Relaxed structures: Si3Ge5

One point defect at a time was put into strained Si3Ge5: Ge vacancy (site 2 of 4); Ge vacancy (site 3 of 4); Si vacancy (next to 3 Ge and 1 Si). The perfect cell has 32 atoms. Its lattice was held, and the atoms relaxed.

Si3Ge5 (Pmm2), under +0.75% of biaxial strain in the (100) plane ({110} on the underlying cubic axes), relaxed in PBEsol (GPAW):
{"group": "Pmm2", "cell": {"a": 3.943, "b": 7.968, "c": 5.616}, "sites": [["Ge", "1a", 0, 0, 0.0061], ["Ge", "1c", 0.5, 0, 0.7466], ["Ge", "1d", 0.5, 0.5, 0.7576], ["Ge", "2h", 0.5, 0.2524, 0.495], ["Si", "1b", 0, 0.5, 0.0066], ["Si", "2g", 0, 0.2542, 0.2465]]}

Si3Ge5 (Pmm2), under +0.75% of biaxial strain in the (100) plane ({110} on the underlying cubic axes), relaxed in LDA (CP2K):
{"group": "Pmm2", "cell": {"a": 3.866, "b": 7.968, "c": 5.616}, "sites": [["Ge", "1a", 0, 0, 0.0062], ["Ge", "1c", 0.5, 0, 0.7461], ["Ge", "1d", 0.5, 0.5, 0.7553], ["Ge", "2h", 0.5, 0.252, 0.4968], ["Si", "1b", 0, 0.5, 0.0067], ["Si", "2g", 0, 0.2536, 0.2461]]}

A neutral Ge vacancy (site 2 of 4) in Si3Ge5 (Pmm2), under +0.75% of biaxial strain in the (100) plane ({110} on the underlying cubic axes), 32-atom cell, relaxed in PBEsol (GPAW):
{"group": "Fmm2", "cell": {"a": 15.77, "b": 15.936, "c": 11.232}, "sites": [["Ge", "4a", 0, 0, 0.7516], ["Ge", "8b", 0.25, 0.25, 0.2463], ["Ge", "8c", 0, 0.1005, 0.3789], ["Ge", "8c", 0, 0.1339, 0.8716], ["Ge", "8c", 0, 0.2342, 0.2481], ["Ge", "8d", 0.0972, 0, 0.1193], ["Ge", "8d", 0.1333, 0, 0.6275], ["Ge", "8d", 0.2325, 0, 0.2499], ["Ge", "16e", 0.2469, 0.1249, 0.3785], ["Si", "16e", 0.1232, 0.1261, 0.5057], ["Si", "16e", 0.1237, 0.1259, 0.9978], ["Si", "16e", 0.1238, 0.2472, 0.1213]]}

A neutral Ge vacancy (site 2 of 4) in Si3Ge5 (Pmm2), under +0.75% of biaxial strain in the (100) plane ({110} on the underlying cubic axes), 32-atom cell, relaxed in LDA (CP2K):
{"group": "Fmm2", "cell": {"a": 15.464, "b": 15.936, "c": 11.232}, "sites": [["Ge", "4a", 0, 0, 0.7519], ["Ge", "8b", 0.25, 0.25, 0.2479], ["Ge", "8c", 0, 0.1091, 0.38], ["Ge", "8c", 0, 0.132, 0.8717], ["Ge", "8c", 0, 0.2384, 0.2479], ["Ge", "8d", 0.0994, 0, 0.1181], ["Ge", "8d", 0.1323, 0, 0.6258], ["Ge", "8d", 0.2342, 0, 0.2511], ["Ge", "16e", 0.2473, 0.1249, 0.3773], ["Si", "16e", 0.1236, 0.1262, 0.9983], ["Si", "16e", 0.1243, 0.1263, 0.5058], ["Si", "16e", 0.1244, 0.2474, 0.1214]]}

A neutral Ge vacancy (site 3 of 4) in Si3Ge5 (Pmm2), under +0.75% of biaxial strain in the (100) plane ({110} on the underlying cubic axes), 32-atom cell, relaxed in PBEsol (GPAW):
31
Lattice="0 -5.6158 -7.8852 0 -5.6158 7.8852 -7.9681 -5.6158 0" pbc="T T T"
Si -2.024 -6.964 -7.429
Ge -7.838 -9.739 -5.914
Ge -5.695 -8.417 -5.914
Si -2.024 -6.964 -4.399
Si -5.992 -12.612 -3.962
Si -5.889 -6.995 -3.959
Ge -0.027 -5.608 -3.965
Ge -2.011 -8.365 -2.259
Ge -5.955 -14.021 -1.972
Ge -3.954 -9.881 -2.021
Ge -5.955 -8.405 -1.971
Ge -3.954 -4.266 -1.922
Ge -0.026 -4.2 -1.913
Ge -2.011 -2.749 -1.683
Si -2.021 -7.069 -0.131
Si -5.889 -12.611 0.016
Si -3.955 -11.225 0.027
Ge -0.027 -11.223 0.022
Si -5.992 -6.996 0.019
Si -3.964 -5.706 0.025
Ge -0.014 -5.701 0.037
Ge -4.113 -9.798 1.971
Ge -6.225 -8.418 1.971
Ge -2.008 -8.396 1.971
Ge -3.562 -4.273 1.971
Ge -0.468 -4.193 1.971
Si -3.955 -11.225 3.915
Si -3.964 -5.706 3.918
Ge -0.014 -5.701 3.906
Si -2.021 -7.069 4.074
Ge -0.026 -4.2 5.855

A neutral Ge vacancy (site 3 of 4) in Si3Ge5 (Pmm2), under +0.75% of biaxial strain in the (100) plane ({110} on the underlying cubic axes), 32-atom cell, relaxed in LDA (CP2K):
31
Lattice="0 -5.6158 -7.732 0 -5.6158 7.732 -7.9681 -5.6158 0" pbc="T T T"
Ge -0.017 -5.61 -7.708
Si -2.02 -6.946 -7.292
Ge -5.754 -8.418 -5.799
Si -2.02 -6.946 -4.306
Si -5.992 -12.611 -3.878
Si -5.897 -6.996 -3.875
Ge -0.017 -5.61 -3.89
Ge -2.008 -8.383 -2.204
Ge -3.958 -9.868 -1.977
Ge -5.959 -8.421 -1.932
Ge -3.958 -4.252 -1.889
Ge -0.023 -4.197 -1.881
Ge -2.008 -2.768 -1.662
Si -2.017 -7.05 -0.122
Si -5.897 -12.611 0.009
Si -3.964 -11.228 0.028
Si -5.992 -6.995 0.012
Si -3.972 -5.705 0.013
Ge -0.006 -5.703 0.022
Ge -7.861 -15.359 1.933
Ge -4.091 -9.794 1.933
Ge -6.17 -8.419 1.933
Ge -2.007 -8.403 1.933
Ge -3.671 -4.279 1.933
Ge -0.353 -4.209 1.933
Si -3.964 -11.228 3.838
Ge -0.006 -5.703 3.844
Si -3.972 -5.705 3.853
Si -2.017 -7.05 3.988
Ge -0.023 -4.197 5.747
Ge -5.959 -8.421 5.798

A neutral Si vacancy (next to 3 Ge and 1 Si) in Si3Ge5 (Pmm2), under +0.75% of biaxial strain in the (100) plane ({110} on the underlying cubic axes), 32-atom cell, relaxed in PBEsol (GPAW):
31
Lattice="0 -5.6158 -7.8852 0 -5.6158 7.8852 -7.9681 -5.6158 0" pbc="T T T"
Ge -2.014 -8.193 -6.095
Ge -0.008 -4.269 -5.975
Si -2.018 -7.006 -3.955
Si -5.941 -6.999 -3.943
Si -3.963 -5.646 -3.923
Ge -0.015 -5.631 -3.932
Ge -5.965 -14.033 -1.959
Ge -5.943 -8.405 -1.951
Ge -1.998 -8.438 -1.968
Ge -3.96 -9.934 -1.944
Ge -3.932 -4.193 -1.95
Ge -0.047 -4.119 -1.947
Si -5.963 -12.622 0
Si -3.948 -11.399 0
Si -5.923 -6.985 0
Si -2.026 -7 0
Si -3.966 -5.621 0
Ge -0.015 -5.619 0
Ge -0.143 -0.268 0
Ge -3.96 -9.934 1.944
Ge -3.932 -4.193 1.95
Ge -0.047 -4.119 1.947
Ge -5.965 -14.033 1.959
Ge -5.943 -8.405 1.951
Ge -1.998 -8.438 1.968
Si -5.941 -6.999 3.943
Si -3.963 -5.646 3.923
Ge -0.015 -5.631 3.932
Si -2.018 -7.006 3.955
Ge -0.008 -4.269 5.975
Ge -2.014 -8.193 6.095

A neutral Si vacancy (next to 3 Ge and 1 Si) in Si3Ge5 (Pmm2), under +0.75% of biaxial strain in the (100) plane ({110} on the underlying cubic axes), 32-atom cell, relaxed in LDA (CP2K):
31
Lattice="0 -5.6158 -7.732 0 -5.6158 7.732 -7.9681 -5.6158 0" pbc="T T T"
Ge -5.939 -8.419 -5.797
Si -2.01 -7.01 -3.957
Si -5.945 -12.607 -3.863
Si -3.964 -5.66 -3.864
Ge -0.012 -5.639 -3.879
Ge -1.983 -8.422 -1.965
Ge -7.955 -15.455 -1.89
Ge -3.967 -9.865 -1.942
Ge -5.973 -8.399 -1.921
Ge -3.95 -4.233 -1.916
Ge -0.022 -4.168 -1.914
Ge -2.007 -2.713 -1.706
Si -5.949 -12.634 0
Ge -7.964 -11.269 0
Si -4.075 -11.229 0
Si -5.956 -6.979 0
Si -2.02 -6.999 0
Si -3.984 -5.657 0
Ge -0.095 -0.152 0
Ge -2.007 -2.713 1.706
Ge -7.955 -15.455 1.89
Ge -3.967 -9.865 1.942
Ge -5.973 -8.399 1.921
Ge -3.95 -4.233 1.916
Ge -0.022 -4.168 1.914
Ge -1.983 -8.422 1.965
Si -5.945 -12.607 3.863
Si -3.964 -5.66 3.864
Ge -0.012 -5.639 3.879
Si -2.01 -7.01 3.957
Ge -5.939 -8.419 5.797
